Relaxed structures: TiRuO4

Shear strain was applied to TiRuO4 between [001] and [010]. The strain is the decrease of the right angle between them, in hundredths of a radian. Only the atoms relaxed in the strained cells.

TiRuO4 (P21/c), +1.12% shear strain between [001] and [010], spin-polarized, relaxed in PBEsol (VASP):
{"group": "P-1", "cell": {"a": 4.827, "b": 4.846, "c": 4.872, "alpha": 88.67, "beta": 89.36, "gamma": 89.99}, "sites": [["O", "2i", 0.154, 0.8537, 0.6599], ["O", "2i", 0.1568, 0.3513, 0.8463], ["O", "2i", 0.344, 0.8535, 0.1604], ["O", "2i", 0.3444, 0.35, 0.3465], ["Ru", "1a", 0, 0, 0], ["Ru", "1f", 0.5, 0, 0.5], ["Ti", "1e", 0.5, 0.5, 0], ["Ti", "1g", 0, 0.5, 0.5]]}

TiRuO4 (P21/c), +2.25% shear strain between [001] and [010], spin-polarized, relaxed in PBEsol (VASP):
{"group": "P-1", "cell": {"a": 4.828, "b": 4.846, "c": 4.872, "alpha": 88.67, "beta": 88.71, "gamma": 89.97}, "sites": [["O", "2i", 0.1531, 0.8536, 0.6596], ["O", "2i", 0.1573, 0.3517, 0.8463], ["O", "2i", 0.3429, 0.8532, 0.1606], ["O", "2i", 0.3449, 0.3493, 0.3467], ["Ru", "1a", 0, 0, 0], ["Ru", "1f", 0.5, 0, 0.5], ["Ti", "1e", 0.5, 0.5, 0], ["Ti", "1g", 0, 0.5, 0.5]]}

TiRuO4 (P21/c), +3.38% shear strain between [001] and [010], spin-polarized, relaxed in PBEsol (VASP):
{"group": "P-1", "cell": {"a": 4.828, "b": 4.846, "c": 4.872, "alpha": 88.67, "beta": 88.06, "gamma": 89.96}, "sites": [["O", "2i", 0.1522, 0.8533, 0.6593], ["O", "2i", 0.1579, 0.3521, 0.8463], ["O", "2i", 0.3417, 0.8527, 0.1609], ["O", "2i", 0.3455, 0.3484, 0.3469], ["Ru", "1a", 0, 0, 0], ["Ru", "1f", 0.5, 0, 0.5], ["Ti", "1e", 0.5, 0.5, 0], ["Ti", "1g", 0, 0.5, 0.5]]}
